CuSnSeS2 (C2/m)

CuSnSeS2 was modelled from PdSnSe3 (C2/m) by replacing 66.7% of the Se by S in an ordered pattern, then replacing Pd by Cu.

Our DFT code relaxed the cell in r2SCAN+rVV10, with our DFT code's soft PAW datasets, plane waves to 500 eV, Gaussian smearing of 0.1 eV. A copy was also relaxed with rVV10 (our DFT code).

Computing times, on virtual CPUs of a shared AMD EPYC server
Method | k-points | One run
r2SCAN+rVV10 (our DFT code) | 8×8×3 | 1.7 min on 1 CPU
rVV10 (our DFT code) | 8×8×3 | 67 s on 1 CPU
r2SCAN (VASP) | 8×8×3 | not given
HSE06 (our DFT code) | 5×5×2 | 1.7 min on 2 CPUs
PBEsol+DMFT (w2dynamics) | 10×10×4 | not given
One run is the wall time to compute the 10-atom cell from scratch, at fixed geometry with those k-points, plus any analysis of its bands, orbitals and charges, which differs between methods. DMFT's k-points and times are for primitive cells, which can have fewer atoms, and one run covers its bands and all the iterations of its loop.

An atom moved by 1.0 Å as the cell relaxed, so its bonds may not be those that it was built with. The cell's proportions changed by 36% as it relaxed. The formation energy's elemental references include the S8 molecule. The density of states is a broadened average over interpolated bands, and can be 20% or more from the value at the Fermi level itself.

Monoclinic, C2/m (No. 12), with a = 12.961 Å, b = 3.617 Å, c = 9.853 Å, β = 94.9°
S 4i (0.8635, 0, 0.077), 4i (0.3524, 0, 0.439)
Se 4i (0.6257, 0, 0.244)
Cu 4i (0.1460, 0, 0.412)
Sn 4i (0.4285, 0, 0.220)

At 0 K, r2SCAN+rVV10 finds no imaginary vibration at the zone centre.

Formation energy (eV/atom): r2SCAN+rVV10 gives −0.326, rVV10 gives −0.276
Volume per atom (Å³): r2SCAN+rVV10 gives 23.01, rVV10 gives 23.83
Bulk modulus (GPa): rVV10 gives 32
Density of states at E_F (states/eV per atom): r2SCAN+rVV10 gives 0.45, rVV10 gives 0.43
Shear modulus (GPa): rVV10 gives 15
Highest phonon at Γ (cm⁻¹): r2SCAN+rVV10 gives 367, rVV10 gives 333

It has no band gap in r2SCAN+rVV10, and the states at the Fermi level are mainly Se p, S p and Cu d. Dynamical mean-field theory (PBEsol+DMFT in w2dynamics; U = 9.4 eV and J = 0.98 eV on Cu d; a static U of 3 eV on S p and 3 eV on Se p) describes the paramagnet at 600 K. Such results depend on U and J, and some true Mott insulators stay metals. The paramagnet is a Fermi liquid. It has a mass enhancement of 1.0 and no large unscreened d moment.